TiSi5C6 (P3m1)

This crystal was derived from SnSi5C6 (P3m1; itself made from SiC by substitution) by replacing Sn by Ti.

Method
We optimised the atoms and lattice with plane-wave r2SCAN in our DFT code, keeping the symmetry. We then ran G0W0@r2SCAN (VASP) on the result.

Computing times, on virtual CPUs of a shared AMD EPYC server
Method | k-points | One run
r2SCAN (our DFT code) | 9×9×2 | 31 s on 1 CPU
r2SCAN+D3(BJ) (our DFT code) | 9×9×2 | 16 s on 1 CPU
MVS (VASP) | 9×9×2 | not given
ωB97X (VASP) | 5×5×1 | not given
HSE06 (VASP) | 5×5×1 | not given
G0W0@r2SCAN (VASP) | 6×6×1 | not given
One run is the wall time to compute the 12-atom cell from scratch, at fixed geometry with those k-points, plus any analysis of its bands, orbitals and charges, which differs between methods.

The G0W0@r2SCAN gap is rough, as its basis and k-mesh aren't fully converged. The formation energy's elemental references include diamond-cubic C. For the thermal conductivity, force constants were fitted to randomly displaced supercells, with k-meshes of their own, for the phonons' Boltzmann equation with three-phonon, four-phonon and isotope scattering. The crystal is perfect, ordered and at its 0 K volume, and conduction and scattering by electrons are left out. With r2SCAN or PBEsol, half of about 90 measured crystals came within a fifth and nine in ten within a factor of 2, not counting the softest and most anharmonic, for which no value is given. A learned potential lacks long-range dipole forces, and is typically 10 to 25% from DFT.

Structure
data_TiSi5C6
_symmetry_space_group_name_H-M 'P3m1'
_symmetry_Int_Tables_number 156
_cell_length_a 3.117
_cell_length_b 3.117
_cell_length_c 15.38
_cell_angle_alpha 90
_cell_angle_beta 90
_cell_angle_gamma 120
loop_
_atom_site_label
_atom_site_fract_x
_atom_site_fract_y
_atom_site_fract_z
C1 0.3333 0.6667 0.8725
C2 0.3333 0.6667 0.385
C3 0.6667 0.3333 0.7095
C4 0 0 0.1984
C5 0 0 0.5462
C6 0.6667 0.3333 0.0362
Si1 0.6667 0.3333 0.8328
Si2 0 0 0.6697
Si3 0.6667 0.3333 0.1602
Si4 0.3333 0.6667 0.5058
Si5 0.3333 0.6667 0.9962
Ti1 0 0 0.3336

Properties
Property | r2SCAN | G0W0@r2SCAN
Band gap (eV) | 1.25 | 2.12
Formation energy (eV/atom) | −0.303 | n/a
Volume per atom (Å³) | 10.79 | n/a
Mean lattice thermal conductivity at 300 K (W/(m K)) | 143 | n/a

In r2SCAN the gap is indirect; the valence edge is mainly C p; the conduction edge is mainly Ti d. ωB97X typically makes a semiconductor's gap 4.2 eV too wide. The hybrid ωB97X in the program VASP disagrees on the band gap, giving 6.16 eV. The tight-binding model GFN1-xTB disagrees on the band gap, giving 0.54 eV.

Stability
At 0 K, r2SCAN finds no imaginary vibration at the zone centre.